Relaxed structures: Nb2MoRu

One point defect at a time was put into Nb2MoRu: Ru vacancy; N interstitial. The perfect cell has 32 atoms. Its lattice was held, and the atoms relaxed.

Nb2MoRu (Fm-3m), relaxed in r2SCAN:
{"group": "Fm-3m", "cell": {"a": 6.373}, "sites": [["Mo", "4a", 0, 0, 0], ["Nb", "8c", 0.25, 0.25, 0.25], ["Ru", "4b", 0, 0, 0.5]]}

Nb2MoRu (Fm-3m), relaxed in r2SCAN+D3(BJ)+SOC:
{"group": "Fm-3m", "cell": {"a": 6.345}, "sites": [["Mo", "4a", 0, 0, 0], ["Nb", "8c", 0.25, 0.25, 0.25], ["Ru", "4b", 0, 0, 0.5]]}

A neutral Ru vacancy in Nb2MoRu (Fm-3m), 32-atom cell, relaxed in r2SCAN:
{"group": "Fm-3m", "cell": {"a": 12.746}, "sites": [["Mo", "8c", 0.25, 0.25, 0.25], ["Mo", "24e", 0, 0, 0.2494], ["Nb", "32f", 0.1229, 0.1229, 0.3771], ["Nb", "32f", 0.1255, 0.1255, 0.1255], ["Ru", "4a", 0, 0, 0], ["Ru", "24d", 0, 0.25, 0.25]]}

A neutral Ru vacancy in Nb2MoRu (Fm-3m), 32-atom cell, relaxed in PBEsol:
{"group": "Fm-3m", "cell": {"a": 12.654}, "sites": [["Mo", "8c", 0.25, 0.25, 0.25], ["Mo", "24e", 0, 0, 0.2493], ["Nb", "32f", 0.1229, 0.1229, 0.3771], ["Nb", "32f", 0.1253, 0.1253, 0.1253], ["Ru", "4a", 0, 0, 0], ["Ru", "24d", 0, 0.25, 0.25]]}

A neutral Ru vacancy in Nb2MoRu (Fm-3m), 32-atom cell, relaxed in r2SCAN+D3(BJ)+SOC:
{"group": "Fm-3m", "cell": {"a": 12.689}, "sites": [["Mo", "8c", 0.25, 0.25, 0.25], ["Mo", "24e", 0, 0, 0.2494], ["Nb", "32f", 0.1228, 0.1228, 0.3772], ["Nb", "32f", 0.1255, 0.1255, 0.1255], ["Ru", "4a", 0, 0, 0], ["Ru", "24d", 0, 0.25, 0.25]]}

A neutral N interstitial in Nb2MoRu (Fm-3m), 32-atom cell, relaxed in r2SCAN:
{"group": "I4mm", "cell": {"a": 9.013, "c": 12.746}, "sites": [["Mo", "2a", 0, 0, 0.0034], ["Mo", "2a", 0, 0, 0.47], ["Mo", "4b", 0, 0.5, 0.4995], ["Mo", "8c", 0.249, 0.249, 0.7486], ["N", "2a", 0, 0, 0.6243], ["Nb", "8d", 0, 0.2431, 0.6229], ["Nb", "8d", 0, 0.2518, 0.1234], ["Nb", "8d", 0, 0.2525, 0.3702], ["Nb", "8d", 0, 0.2525, 0.8764], ["Ru", "2a", 0, 0, 0.2413], ["Ru", "2a", 0, 0, 0.7754], ["Ru", "4b", 0, 0.5, 0.247], ["Ru", "8c", 0.25, 0.25, 0.9972]]}

A neutral N interstitial in Nb2MoRu (Fm-3m), 32-atom cell, relaxed in PBEsol:
{"group": "I4mm", "cell": {"a": 8.948, "c": 12.654}, "sites": [["Mo", "2a", 0, 0, 0.0034], ["Mo", "2a", 0, 0, 0.4698], ["Mo", "4b", 0, 0.5, 0.4994], ["Mo", "8c", 0.2491, 0.2491, 0.7488], ["N", "2a", 0, 0, 0.6243], ["Nb", "8d", 0, 0.2427, 0.6229], ["Nb", "8d", 0, 0.252, 0.1234], ["Nb", "8d", 0, 0.2528, 0.3701], ["Nb", "8d", 0, 0.2528, 0.8766], ["Ru", "2a", 0, 0, 0.2414], ["Ru", "2a", 0, 0, 0.7756], ["Ru", "4b", 0, 0.5, 0.2468], ["Ru", "8c", 0.2499, 0.2499, 0.9972]]}

A neutral N interstitial in Nb2MoRu (Fm-3m), 32-atom cell, relaxed in r2SCAN+D3(BJ)+SOC:
{"group": "I4mm", "cell": {"a": 8.973, "c": 12.689}, "sites": [["Mo", "2a", 0, 0, 0.0034], ["Mo", "2a", 0, 0, 0.4699], ["Mo", "4b", 0, 0.5, 0.4995], ["Mo", "8c", 0.249, 0.249, 0.7486], ["N", "2a", 0, 0, 0.6243], ["Nb", "8d", 0, 0.2432, 0.6229], ["Nb", "8d", 0, 0.2518, 0.1234], ["Nb", "8d", 0, 0.2525, 0.3702], ["Nb", "8d", 0, 0.2526, 0.8764], ["Ru", "2a", 0, 0, 0.2413], ["Ru", "2a", 0, 0, 0.7755], ["Ru", "4b", 0, 0.5, 0.2469], ["Ru", "8c", 0.25, 0.25, 0.9973]]}
